Relaxed structures: HfZr3O8

One point defect at a time was put into HfZr3O8: O vacancy (site 4 of 6); Hf-on-Zr antisite (site 1 of 2). The perfect cell has 24 atoms. Its lattice was held, and the atoms relaxed.

A neutral O vacancy (site 4 of 6) in HfZr3O8 (Pmm2), 24-atom cell, relaxed in PBEsol (VASP):
23
Lattice="-3.578 0 -5.1634 3.578 0 -5.1634 0 -7.1536 0" pbc="T T T"
O 0.041 -3.485 -8.777
O 0.007 -0.078 -8.797
Hf 1.789 -3.617 -7.717
Zr -1.789 -0.019 -7.736
Zr 1.789 -0.004 -7.744
O 1.789 -1.802 -6.843
O 1.789 -5.368 -6.662
O -1.789 -5.348 -6.715
O -1.789 -1.807 -6.652
O -0.02 -7.144 -6.208
O -0.005 -3.587 -6.216
Zr -0.011 -5.358 -5.181
Zr -3.516 -1.788 -5.137
Zr -0.062 -1.788 -5.137
O -1.789 -5.351 -4.089
O 1.789 -5.316 -4.089
O 1.789 -1.826 -4.132
O -0.041 -3.485 -3.613
O -0.007 -0.078 -3.634
Hf 1.789 -3.552 -2.612
O 0.005 -3.587 -1.053
O 0.02 -7.144 -1.044
Zr 0.011 -5.358 -0.017

A neutral Hf-on-Zr antisite (site 1 of 2) in HfZr3O8 (Pmm2), 24-atom cell, relaxed in PBEsol (VASP):
24
Lattice="-3.578 0 -5.1634 3.578 0 -5.1634 0 -7.1536 0" pbc="T T T"
O 0 -3.567 -8.778
O 0 -0.011 -8.795
Zr -1.788 -0.004 -7.74
Zr 1.788 -0.004 -7.74
O -1.797 -5.354 -6.708
O 1.797 -5.354 -6.708
O -1.798 -1.8 -6.703
O 1.798 -1.8 -6.703
O 0 -3.577 -6.22
O 0 0.001 -6.208
Zr 0 -5.358 -5.163
Zr 0 -1.796 -5.158
O -1.788 -5.346 -4.114
O 1.788 -5.346 -4.114
O -1.801 -1.808 -4.123
O 1.801 -1.808 -4.123
O 0 -3.568 -3.61
O 0 -0.008 -3.628
Hf -1.79 -3.574 -2.588
Hf 1.79 -3.574 -2.588
O 0 -3.565 -1.045
O 0 -0.012 -1.034
Zr 0 -5.358 -0.006
Hf 0 -1.795 0
